Relaxed structures: Nb2IrRh

In Nb2IrRh, one Nb atom in 16 was replaced by Hf or Ta. All runs used one cell of 32 atoms, in which the atoms and the lattice relaxed.

Nb2IrRh (P4/mmm), relaxed in r2SCAN (our DFT code):
{"group": "P4/mmm", "cell": {"a": 4.04, "c": 3.857}, "sites": [["Ir", "1c", 0.5, 0.5, 0], ["Nb", "2e", 0, 0.5, 0.5], ["Rh", "1a", 0, 0, 0]]}

Nb2IrRh (P4/mmm), relaxed in PBEsol (our DFT code):
{"group": "P4/mmm", "cell": {"a": 4.012, "c": 3.839}, "sites": [["Ir", "1c", 0.5, 0.5, 0], ["Nb", "2e", 0, 0.5, 0.5], ["Rh", "1a", 0, 0, 0]]}

Nb2IrRh (P4/mmm), relaxed in BEEF-vdW (VASP):
{"group": "P4/mmm", "cell": {"a": 4.068, "c": 3.883}, "sites": [["Ir", "1c", 0.5, 0.5, 0], ["Nb", "2e", 0, 0.5, 0.5], ["Rh", "1a", 0, 0, 0]]}

Nb2IrRh (P4/mmm), relaxed in HSE06 (our DFT code):
{"group": "P4/mmm", "cell": {"a": 4.018, "c": 3.844}, "sites": [["Ir", "1c", 0.5, 0.5, 0], ["Nb", "2e", 0, 0.5, 0.5], ["Rh", "1a", 0, 0, 0]]}

Hf substituting for Nb in Nb2IrRh (P4/mmm), 1 in 16, relaxed in r2SCAN (our DFT code):
{"group": "Immm", "cell": {"a": 8.113, "b": 8.124, "c": 15.369}, "sites": [["Hf", "2a", 0, 0, 0], ["Ir", "8l", 0, 0.2497, 0.3725], ["Ir", "8l", 0, 0.2524, 0.1237], ["Nb", "2b", 0, 0.5, 0.5], ["Nb", "2c", 0, 0, 0.5], ["Nb", "2d", 0, 0.5, 0], ["Nb", "4i", 0, 0, 0.2468], ["Nb", "4j", 0, 0.5, 0.2499], ["Nb", "8k", 0.25, 0.25, 0.25], ["Nb", "8n", 0.2395, 0.2384, 0.5], ["Rh", "8m", 0.2481, 0.5, 0.3769], ["Rh", "8m", 0.2491, 0, 0.3723]]}

Hf substituting for Nb in Nb2IrRh (P4/mmm), 1 in 16, relaxed in PBEsol (our DFT code):
{"group": "Immm", "cell": {"a": 8.052, "b": 8.063, "c": 15.311}, "sites": [["Hf", "2a", 0, 0, 0], ["Ir", "8l", 0, 0.2496, 0.373], ["Ir", "8l", 0, 0.2525, 0.1242], ["Nb", "2b", 0, 0.5, 0.5], ["Nb", "2c", 0, 0, 0.5], ["Nb", "2d", 0, 0.5, 0], ["Nb", "4i", 0, 0, 0.2471], ["Nb", "4j", 0, 0.5, 0.2499], ["Nb", "8k", 0.25, 0.25, 0.25], ["Nb", "8n", 0.2408, 0.2399, 0.5], ["Rh", "8m", 0.248, 0.5, 0.3762], ["Rh", "8m", 0.2491, 0, 0.3728]]}

Hf substituting for Nb in Nb2IrRh (P4/mmm), 1 in 16, relaxed in BEEF-vdW (VASP):
{"group": "Immm", "cell": {"a": 8.167, "b": 8.18, "c": 15.481}, "sites": [["Hf", "2b", 0, 0.5, 0.5], ["Ir", "8l", 0, 0.2477, 0.3762], ["Ir", "8l", 0, 0.2504, 0.1273], ["Nb", "2a", 0, 0, 0], ["Nb", "2c", 0, 0, 0.5], ["Nb", "2d", 0, 0.5, 0], ["Nb", "4i", 0, 0, 0.2501], ["Nb", "4j", 0, 0.5, 0.2529], ["Nb", "8k", 0.25, 0.25, 0.25], ["Nb", "8n", 0.24, 0.2606, 0], ["Rh", "8m", 0.2482, 0, 0.1233], ["Rh", "8m", 0.2492, 0.5, 0.1273]]}

Hf substituting for Nb in Nb2IrRh (P4/mmm), 1 in 16, relaxed in HSE06 (our DFT code):
{"group": "Immm", "cell": {"a": 8.079, "b": 8.087, "c": 15.306}, "sites": [["Hf", "2a", 0, 0, 0], ["Ir", "8l", 0, 0.2497, 0.372], ["Ir", "8l", 0, 0.2527, 0.1234], ["Nb", "2b", 0, 0.5, 0.5], ["Nb", "2c", 0, 0, 0.5], ["Nb", "2d", 0, 0.5, 0], ["Nb", "4i", 0, 0, 0.2463], ["Nb", "4j", 0, 0.5, 0.2499], ["Nb", "8k", 0.25, 0.25, 0.25], ["Nb", "8n", 0.2375, 0.2355, 0.5], ["Rh", "8m", 0.2481, 0.5, 0.3778], ["Rh", "8m", 0.2491, 0, 0.3716]]}

Ta substituting for Nb in Nb2IrRh (P4/mmm), 1 in 16, relaxed in r2SCAN (our DFT code):
{"group": "Immm", "cell": {"a": 8.081, "b": 8.083, "c": 15.416}, "sites": [["Ir", "8m", 0.2492, 0.5, 0.1232], ["Ir", "8m", 0.2497, 0, 0.1262], ["Nb", "2a", 0, 0, 0], ["Nb", "2b", 0, 0.5, 0.5], ["Nb", "2c", 0, 0, 0.5], ["Nb", "4i", 0, 0, 0.2502], ["Nb", "4j", 0, 0.5, 0.2492], ["Nb", "8k", 0.25, 0.25, 0.25], ["Nb", "8n", 0.2455, 0.255, 0.5], ["Rh", "8l", 0, 0.2497, 0.374], ["Rh", "8l", 0, 0.2506, 0.1235], ["Ta", "2d", 0, 0.5, 0]]}

Ta substituting for Nb in Nb2IrRh (P4/mmm), 1 in 16, relaxed in PBEsol (our DFT code):
{"group": "Immm", "cell": {"a": 8.021, "b": 8.027, "c": 15.355}, "sites": [["Ir", "8m", 0.2496, 0.5, 0.124], ["Ir", "8m", 0.2498, 0, 0.1258], ["Nb", "2a", 0, 0, 0], ["Nb", "2b", 0, 0.5, 0.5], ["Nb", "2c", 0, 0, 0.5], ["Nb", "4i", 0, 0, 0.2501], ["Nb", "4j", 0, 0.5, 0.2495], ["Nb", "8k", 0.25, 0.25, 0.25], ["Nb", "8n", 0.2471, 0.2534, 0.5], ["Rh", "8l", 0, 0.2498, 0.3744], ["Rh", "8l", 0, 0.2504, 0.1242], ["Ta", "2d", 0, 0.5, 0]]}

Ta substituting for Nb in Nb2IrRh (P4/mmm), 1 in 16, relaxed in BEEF-vdW (VASP):
{"group": "Immm", "cell": {"a": 8.137, "b": 8.14, "c": 15.527}, "sites": [["Ir", "8m", 0.2494, 0.5, 0.1236], ["Ir", "8m", 0.2498, 0, 0.126], ["Nb", "2a", 0, 0, 0], ["Nb", "2b", 0, 0.5, 0.5], ["Nb", "2c", 0, 0, 0.5], ["Nb", "4i", 0, 0, 0.2501], ["Nb", "4j", 0, 0.5, 0.2494], ["Nb", "8k", 0.25, 0.25, 0.25], ["Nb", "8n", 0.2464, 0.2541, 0.5], ["Rh", "8l", 0, 0.2498, 0.3742], ["Rh", "8l", 0, 0.2504, 0.1238], ["Ta", "2d", 0, 0.5, 0]]}

Ta substituting for Nb in Nb2IrRh (P4/mmm), 1 in 16, relaxed in HSE06 (our DFT code):
{"group": "Immm", "cell": {"a": 8.037, "b": 8.054, "c": 15.355}, "sites": [["Ir", "8m", 0.2493, 0.5, 0.1224], ["Ir", "8m", 0.2496, 0, 0.127], ["Nb", "2a", 0, 0, 0], ["Nb", "2b", 0, 0.5, 0.5], ["Nb", "2c", 0, 0, 0.5], ["Nb", "4i", 0, 0, 0.2501], ["Nb", "4j", 0, 0.5, 0.2486], ["Nb", "8k", 0.25, 0.25, 0.25], ["Nb", "8n", 0.2414, 0.258, 0.5], ["Rh", "8l", 0, 0.2498, 0.373], ["Rh", "8l", 0, 0.2506, 0.1223], ["Ta", "2d", 0, 0.5, 0]]}
